Relaxed structures: YTaO4

The amount of C in YTaO4 was varied, by putting it in place of one O atom (3-fold site) in cells of 48, 24 and 12 atoms. In each cell the atoms and the lattice relaxed.

YTaO4 (C2/c), relaxed in LDA (GPAW):
{"group": "C2/c", "cell": {"a": 6.878, "b": 10.743, "c": 4.993, "beta": 130.72}, "sites": [["O", "8f", 0.1598, 0.2878, 0.1626], ["O", "8f", 0.2428, 0.4698, 0.7153], ["Ta", "4e", 0, 0.398, 0.25], ["Y", "4e", 0, 0.1315, 0.75]]}

YTaO4 (C2/c), relaxed in HSEsol (our DFT code):
{"group": "C2/c", "cell": {"a": 6.911, "b": 10.837, "c": 5.015, "beta": 130.45}, "sites": [["O", "8f", 0.1574, 0.2896, 0.1607], ["O", "8f", 0.241, 0.4694, 0.7154], ["Ta", "4e", 0, 0.3996, 0.25], ["Y", "4e", 0, 0.1323, 0.75]]}

C substituting for O (3-fold site) in YTaO4 (C2/c), 3.12% C, spin-polarized, relaxed in HSE06 (our DFT code):
48
Lattice="-0.3977 -0.0728 -7.6522 -6.7841 -5.4209 3.7803 -6.838 5.5625 3.8871" pbc="T T T"
O -4.608 0.356 -5.018
Y -2.895 -1.454 -4.827
O -1.212 0.369 -4.644
O -6.615 2.295 -3.14
O -6.195 -0.35 -3.047
Y -7.985 -4.025 -2.925
Ta -8.047 1.143 -2.864
Y -4.525 1.353 -2.948
O -2.809 -0.365 -2.765
O -5.888 -3.23 -2.541
O -9.436 2.32 -2.498
O -8.267 -2.248 -1.295
O -7.869 0.384 -1.106
O -0.876 0.354 -1.093
Y -6.152 -1.447 -0.991
Ta -2.671 -1.129 -0.969
Ta -9.653 -1.072 -0.941
O -4.443 0.219 -0.887
O -11.513 0.408 -0.792
C -4.946 2.889 -0.821
Ta -6.271 4.506 -0.845
O -4.044 -2.352 -0.655
O -11.067 -2.219 -0.584
O -7.65 3.293 -0.542
O -6.424 -3.14 0.589
O -9.962 2.348 0.639
O -9.518 -0.281 0.834
O -2.513 -0.326 0.777
Ta -4.35 1.232 0.773
Ta -7.842 -4.295 0.929
O -6.182 -0.266 1.025
Ta -11.336 1.153 0.974
Y -7.845 1.524 0.966
O -13.154 -0.287 1.115
O -9.245 -3.126 1.302
O -5.758 2.332 1.418
O -4.581 -2.222 2.474
O -8.097 3.259 2.579
O -11.203 0.319 2.747
Ta -5.938 -0.993 2.799
Y -9.41 -1.37 2.895
Y -6.002 4.089 2.936
O -7.806 0.429 3.016
O -7.334 -2.191 3.178
O -9.632 -3.098 4.468
O -12.874 -0.168 4.694
Y -11.157 1.555 4.813
O -9.46 -0.244 4.939

C substituting for O (3-fold site) in YTaO4 (C2/c), 3.12% C, spin-polarized, relaxed in PBEsol (our DFT code):
48
Lattice="-0.3897 -0.0725 -7.64 -6.7586 -5.396 3.7802 -6.7982 5.5187 3.8862" pbc="T T T"
O -4.588 0.347 -4.982
Y -2.881 -1.441 -4.82
O -1.209 0.36 -4.646
O -6.568 2.3 -3.114
O -6.182 -0.346 -3.027
Y -7.939 -4.01 -2.914
Ta -7.999 1.126 -2.858
Y -4.505 1.346 -2.942
O -2.786 -0.369 -2.77
O -5.863 -3.197 -2.53
O -9.386 2.32 -2.489
O -8.222 -2.266 -1.288
O -0.873 0.333 -1.08
O -7.829 0.367 -1.09
Y -6.125 -1.445 -0.99
Ta -2.657 -1.131 -0.974
Ta -9.604 -1.072 -0.934
O -4.422 0.199 -0.918
O -11.446 0.387 -0.791
Ta -6.213 4.456 -0.841
O -4.032 -2.365 -0.659
C -4.924 2.826 -0.745
O -11.017 -2.23 -0.57
O -7.609 3.246 -0.536
O -6.394 -3.11 0.595
O -9.901 2.343 0.644
O -9.465 -0.284 0.848
O -2.538 -0.304 0.779
Ta -4.313 1.202 0.754
Ta -7.809 -4.283 0.931
O -6.137 -0.261 1.01
Ta -11.27 1.132 0.983
Y -7.798 1.503 0.965
O -13.079 -0.297 1.115
O -9.216 -3.107 1.319
O -5.723 2.32 1.437
O -4.558 -2.234 2.472
O -8.043 3.201 2.583
Ta -5.911 -0.986 2.796
O -11.137 0.294 2.761
Y -9.371 -1.374 2.899
Y -5.967 4.062 2.935
O -7.762 0.41 3.003
O -7.301 -2.205 3.177
O -9.579 -3.068 4.473
O -12.81 -0.177 4.703
Y -11.1 1.531 4.813
O -9.412 -0.24 4.927

C substituting for O (3-fold site) in YTaO4 (C2/c), 3.12% C, spin-polarized, relaxed in r2SCAN (our DFT code):
48
Lattice="-0.3889 -0.0692 -7.6458 -6.8144 -5.4284 3.7892 -6.8678 5.5652 3.8906" pbc="T T T"
O -4.606 0.36 -5.014
Y -2.898 -1.444 -4.817
O -1.23 0.374 -4.632
O -6.631 2.308 -3.126
O -6.202 -0.352 -3.042
Y -8.01 -4.036 -2.91
Ta -8.073 1.162 -2.852
Y -4.536 1.354 -2.936
O -2.83 -0.367 -2.751
O -5.911 -3.219 -2.533
O -9.471 2.333 -2.484
O -8.292 -2.26 -1.281
O -7.881 0.385 -1.103
O -0.863 0.354 -1.099
Y -6.175 -1.441 -0.981
Ta -2.679 -1.146 -0.966
Ta -9.687 -1.088 -0.927
O -4.467 0.216 -0.869
O -11.57 0.412 -0.768
C -4.954 2.891 -0.825
Ta -6.286 4.492 -0.841
O -4.061 -2.365 -0.654
O -11.112 -2.228 -0.57
O -7.678 3.288 -0.534
O -6.443 -3.137 0.602
O -9.995 2.358 0.654
O -9.54 -0.282 0.838
O -2.508 -0.329 0.774
Ta -4.362 1.24 0.781
Ta -7.87 -4.287 0.939
O -6.223 -0.272 1.041
Ta -11.381 1.171 0.99
Y -7.876 1.514 0.974
O -13.221 -0.286 1.137
O -9.28 -3.121 1.311
O -5.782 2.336 1.421
O -4.597 -2.236 2.482
O -8.126 3.249 2.59
Ta -5.964 -1.014 2.807
O -11.238 0.321 2.753
Y -9.453 -1.367 2.904
Y -6.029 4.103 2.94
O -7.853 0.429 3.032
O -7.369 -2.205 3.184
O -9.671 -3.096 4.485
O -12.914 -0.175 4.701
Y -11.203 1.544 4.823
O -9.517 -0.247 4.956

C substituting for O (3-fold site) in YTaO4 (C2/c), 3.12% C, spin-polarized, relaxed in r2SCAN+rVV10 (our DFT code):
48
Lattice="-0.3876 -0.0666 -7.632 -6.7921 -5.406 3.784 -6.8425 5.5364 3.8818" pbc="T T T"
O -4.593 0.352 -4.995
Y -2.89 -1.436 -4.809
O -1.222 0.371 -4.628
O -6.605 2.307 -3.115
O -6.193 -0.347 -3.032
Y -7.984 -4.016 -2.903
Y -4.521 1.349 -2.93
O -2.811 -0.365 -2.751
Ta -8.042 1.154 -2.849
O -5.893 -3.195 -2.531
O -9.438 2.331 -2.484
O -8.263 -2.26 -1.275
O -0.867 0.346 -1.092
O -7.858 0.38 -1.097
Y -6.154 -1.436 -0.981
Ta -2.67 -1.142 -0.966
Ta -9.654 -1.082 -0.926
O -4.446 0.207 -0.878
O -11.52 0.404 -0.771
C -4.94 2.868 -0.816
Ta -6.264 4.474 -0.844
O -4.049 -2.367 -0.66
O -11.074 -2.226 -0.568
O -7.65 3.264 -0.538
O -6.421 -3.115 0.605
O -9.957 2.356 0.654
O -9.51 -0.279 0.841
O -2.515 -0.32 0.775
Ta -4.343 1.224 0.779
Ta -7.844 -4.27 0.94
O -6.189 -0.27 1.033
Ta -11.338 1.165 0.987
Y -7.845 1.506 0.97
O -13.171 -0.282 1.129
O -9.254 -3.102 1.311
O -5.758 2.326 1.424
O -4.582 -2.238 2.483
O -8.094 3.22 2.588
Ta -5.947 -1.012 2.802
O -11.202 0.314 2.751
Y -9.426 -1.364 2.899
Y -6.006 4.081 2.933
O -7.818 0.419 3.02
O -7.347 -2.209 3.174
O -9.639 -3.075 4.487
O -12.875 -0.174 4.696
Y -11.163 1.533 4.814
O -9.479 -0.245 4.941

C substituting for O (3-fold site) in YTaO4 (C2/c), 3.12% C, spin-polarized, relaxed in HSEsol (our DFT code):
48
Lattice="-0.3948 -0.0707 -7.6108 -6.7272 -5.3668 3.7604 -6.7709 5.493 3.8643" pbc="T T T"
O -4.577 0.337 -4.971
Y -2.874 -1.439 -4.804
O -1.191 0.357 -4.627
O -6.55 2.282 -3.113
O -6.167 -0.341 -3.023
Y -7.916 -3.979 -2.908
Ta -7.97 1.12 -2.854
Y -4.488 1.337 -2.936
O -2.766 -0.36 -2.76
O -5.839 -3.182 -2.528
O -9.349 2.306 -2.491
O -8.194 -2.247 -1.285
O -0.881 0.335 -1.078
O -7.81 0.366 -1.094
Y -6.099 -1.439 -0.99
Ta -2.648 -1.119 -0.969
Ta -9.567 -1.059 -0.938
O -4.397 0.201 -0.91
O -11.389 0.386 -0.797
C -4.907 2.825 -0.777
Ta -6.207 4.457 -0.846
O -4.012 -2.348 -0.661
O -10.969 -2.212 -0.576
O -7.576 3.237 -0.546
O -6.369 -3.096 0.59
O -9.865 2.332 0.634
O -9.439 -0.276 0.837
O -2.529 -0.304 0.774
Ta -4.304 1.2 0.757
Ta -7.776 -4.258 0.926
O -6.104 -0.26 1.004
Ta -11.227 1.13 0.967
Y -7.765 1.503 0.957
O -13.023 -0.285 1.098
O -9.174 -3.09 1.303
O -5.7 2.304 1.43
O -4.542 -2.221 2.464
O -8.016 3.193 2.567
O -11.107 0.297 2.738
Ta -5.887 -0.981 2.781
Y -9.33 -1.364 2.88
Y -5.942 4.035 2.916
O -7.719 0.406 2.985
O -7.271 -2.19 3.155
O -9.548 -3.053 4.452
O -12.767 -0.169 4.674
Y -11.053 1.53 4.786
O -9.361 -0.237 4.901

C substituting for O (3-fold site) in YTaO4 (C2/c), 6.25% C, spin-polarized, relaxed in HSE06 (our DFT code):
24
Lattice="0.245 -5.427 3.6977 0.1405 5.5824 3.9249 -7.05 0.0668 0.0209" pbc="T T T"
O -2.5 -0.309 0.788
O -6.211 -0.229 1.03
O -4.254 0.376 2.636
O -1.104 3.281 2.626
Y -2.446 -1.337 2.834
C -4.756 -2.493 2.889
Ta -6.047 -0.829 2.854
O -0.813 0.482 2.993
Y -6.039 4.141 2.96
O -0.377 -2.136 3.159
O -3.912 3.268 3.297
O -2.649 -3.083 4.411
Ta -4.15 -4.165 4.479
O -6.267 2.47 4.537
Y -0.583 -3.917 4.64
O -5.881 -0.134 4.638
Y -4.164 1.494 4.717
Ta -0.68 1.282 4.777
O -2.438 -0.221 4.874
O -5.548 -3.077 5.16
O -2.085 2.436 5.179
O -0.486 0.514 6.514
Ta -2.268 -0.974 6.671
O -4.072 0.398 6.759

C substituting for O (3-fold site) in YTaO4 (C2/c), 6.25% C, spin-polarized, relaxed in PBEsol (our DFT code):
24
Lattice="0.2233 -5.3829 3.6932 0.1553 5.5426 3.9266 -7.0014 0.0433 0.0255" pbc="T T T"
O -2.532 -0.282 0.787
O -6.144 -0.242 1.016
O -1.079 3.221 2.634
O -4.221 0.355 2.668
Y -2.447 -1.328 2.829
Ta -5.99 -0.846 2.853
C -4.74 -2.525 2.97
O -0.81 0.471 2.976
Y -5.989 4.098 2.959
O -0.382 -2.138 3.151
O -3.882 3.22 3.293
O -2.628 -3.035 4.414
Ta -4.115 -4.158 4.45
Y -0.578 -3.884 4.63
O -5.87 -0.138 4.647
O -6.215 2.459 4.56
Y -4.142 1.477 4.706
Ta -0.674 1.269 4.769
O -2.412 -0.22 4.857
O -5.516 -3.062 5.184
O -2.082 2.435 5.188
O -0.494 0.497 6.523
Ta -2.26 -0.968 6.658
O -4.049 0.377 6.717

C substituting for O (3-fold site) in YTaO4 (C2/c), 6.25% C, spin-polarized, relaxed in r2SCAN (our DFT code):
24
Lattice="0.2391 -5.4343 3.6992 0.1374 5.5843 3.9183 -7.0738 0.0647 0.0305" pbc="T T T"
O -2.496 -0.31 0.784
O -6.249 -0.233 1.043
O -4.262 0.375 2.635
O -1.108 3.271 2.626
Y -2.462 -1.332 2.835
C -4.77 -2.501 2.895
Ta -6.067 -0.853 2.86
O -0.837 0.483 2.999
Y -6.066 4.152 2.963
O -0.385 -2.148 3.159
O -3.933 3.26 3.293
O -2.662 -3.082 4.419
Ta -4.167 -4.164 4.486
O -6.29 2.475 4.546
Y -0.592 -3.932 4.641
O -5.897 -0.142 4.638
Y -4.184 1.489 4.72
Ta -0.688 1.294 4.773
O -2.467 -0.228 4.88
O -5.577 -3.079 5.165
O -2.101 2.444 5.177
O -0.482 0.507 6.502
Ta -2.286 -0.994 6.668
O -4.104 0.39 6.768

C substituting for O (3-fold site) in YTaO4 (C2/c), 6.25% C, spin-polarized, relaxed in r2SCAN+rVV10 (our DFT code):
24
Lattice="0.2348 -5.4092 3.697 0.1422 5.556 3.912 -7.0425 0.0588 0.0284" pbc="T T T"
O -2.507 -0.296 0.783
O -6.21 -0.235 1.03
O -4.246 0.364 2.642
O -1.095 3.24 2.627
Y -2.456 -1.33 2.828
C -4.754 -2.507 2.91
Ta -6.039 -0.849 2.851
O -0.826 0.475 2.987
Y -6.033 4.125 2.953
O -0.383 -2.147 3.149
O -3.911 3.234 3.283
O -2.648 -3.056 4.424
Ta -4.142 -4.155 4.475
O -6.257 2.467 4.549
Y -0.586 -3.911 4.635
O -5.887 -0.142 4.634
Y -4.164 1.478 4.71
Ta -0.681 1.283 4.765
O -2.443 -0.229 4.867
O -5.549 -3.071 5.173
O -2.093 2.437 5.172
O -0.486 0.498 6.5
Ta -2.273 -0.992 6.656
O -4.079 0.378 6.744

C substituting for O (3-fold site) in YTaO4 (C2/c), 6.25% C, spin-polarized, relaxed in HSEsol (our DFT code):
24
Lattice="0.2305 -5.3615 3.6827 0.1549 5.5157 3.9087 -6.9739 0.0483 0.0175" pbc="T T T"
O -2.522 -0.28 0.784
O -6.117 -0.234 1.006
O -4.209 0.346 2.648
O -1.079 3.214 2.622
Y -2.43 -1.326 2.817
Ta -5.98 -0.823 2.833
C -4.719 -2.506 2.928
Y -5.961 4.073 2.938
O -0.788 0.464 2.965
O -0.373 -2.127 3.135
O -3.859 3.209 3.279
Ta -4.097 -4.138 4.441
O -2.62 -3.026 4.398
O -6.19 2.441 4.529
Y -0.573 -3.86 4.618
O -5.847 -0.136 4.621
Y -4.118 1.467 4.684
O -2.386 -0.218 4.837
Ta -0.666 1.258 4.755
O -5.485 -3.055 5.163
O -2.064 2.418 5.163
O -0.494 0.494 6.498
Ta -2.244 -0.96 6.635
O -4.013 0.373 6.694

C substituting for O (3-fold site) in YTaO4 (C2/c), 12.5% C, spin-polarized, relaxed in HSE06 (our DFT code):
12
Lattice="3.4278 -0.2741 -3.7901 -3.7901 -0.0053 -3.7425 -3.8189 5.7156 0.231" pbc="T T T"
Y -1.255 1.174 -6.67
O -3.32 5.153 -6.346
O -1.125 0.171 -4.586
C -1.759 2.911 -4.536
Ta -3.106 4.54 -4.501
O -4.504 3.303 -4.21
Ta -1.211 1.254 -2.975
O 0.433 2.137 -3.002
O -2.841 5.174 -2.739
O -2.632 2.311 -2.289
O -0.977 0.357 -1.211
Y -2.792 4.132 -0.744

C substituting for O (3-fold site) in YTaO4 (C2/c), 12.5% C, spin-polarized, relaxed in PBEsol (our DFT code):
12
Lattice="3.3267 -0.2063 -3.846 -3.6923 -0.0937 -3.8037 -3.5966 5.537 0.2446" pbc="T T T"
Y -1.166 1.122 -6.829
O -3.045 4.955 -6.461
O -1.135 0.142 -4.773
Ta -2.929 4.403 -4.594
C -1.663 2.738 -4.435
O -4.316 3.132 -4.29
Ta -1.043 1.119 -3.056
O 0.499 2.19 -2.996
O -2.888 5.149 -2.804
O -2.474 2.187 -2.263
O -0.914 0.254 -1.144
Y -2.699 4.032 -0.785

C substituting for O (3-fold site) in YTaO4 (C2/c), 12.5% C, spin-polarized, relaxed in r2SCAN (our DFT code):
12
Lattice="3.424 -0.2564 -3.8065 -3.7789 -0.0227 -3.7512 -3.7844 5.6903 0.2345" pbc="T T T"
Y -1.232 1.166 -6.704
O -3.286 5.126 -6.364
O -1.134 0.173 -4.611
C -1.734 2.884 -4.527
Ta -3.072 4.51 -4.522
O -4.478 3.278 -4.224
Ta -1.174 1.242 -2.988
O 0.455 2.156 -3
O -2.835 5.176 -2.759
O -2.604 2.292 -2.279
O -0.95 0.331 -1.209
Y -2.791 4.135 -0.752

C substituting for O (3-fold site) in YTaO4 (C2/c), 12.5% C, spin-polarized, relaxed in LDA (GPAW):
12
Lattice="3.2919 -0.1925 -3.8082 -3.6471 -0.0851 -3.7611 -3.5529 5.4654 0.2308" pbc="T T T"
Y -1.15 1.128 -6.752
O -2.997 4.913 -6.408
O -1.12 0.142 -4.729
Ta -2.889 4.347 -4.564
C -1.637 2.701 -4.399
O -4.266 3.091 -4.251
Ta -1.022 1.107 -3.023
O 0.498 2.188 -2.962
O -2.856 5.099 -2.789
O -2.446 2.174 -2.239
O -0.897 0.251 -1.125
Y -2.669 3.987 -0.788

C substituting for O (3-fold site) in YTaO4 (C2/c), 12.5% C, spin-polarized, relaxed in r2SCAN+rVV10 (our DFT code):
12
Lattice="3.3517 -0.2096 -3.8359 -3.7161 -0.0752 -3.7919 -3.6382 5.5741 0.2335" pbc="T T T"
Y -1.181 1.143 -6.799
O -3.111 5 -6.442
O -1.137 0.153 -4.729
Ta -2.967 4.437 -4.587
C -1.674 2.777 -4.481
O -4.348 3.171 -4.276
Ta -1.067 1.157 -3.036
O 0.485 2.193 -2.995
O -2.878 5.169 -2.807
O -2.498 2.205 -2.261
O -0.922 0.267 -1.164
Y -2.719 4.064 -0.79

C substituting for O (3-fold site) in YTaO4 (C2/c), 12.5% C, spin-polarized, relaxed in HSEsol (our DFT code):
12
Lattice="3.3141 -0.2058 -3.824 -3.6827 -0.0859 -3.7868 -3.5908 5.5255 0.2356" pbc="T T T"
Y -1.171 1.13 -6.789
O -3.048 4.957 -6.433
O -1.12 0.138 -4.739
Ta -2.939 4.415 -4.575
C -1.667 2.737 -4.448
O -4.297 3.134 -4.266
Ta -1.053 1.127 -3.031
O 0.48 2.179 -2.993
O -2.873 5.139 -2.796
O -2.469 2.177 -2.247
O -0.919 0.249 -1.146
Y -2.682 4.02 -0.789
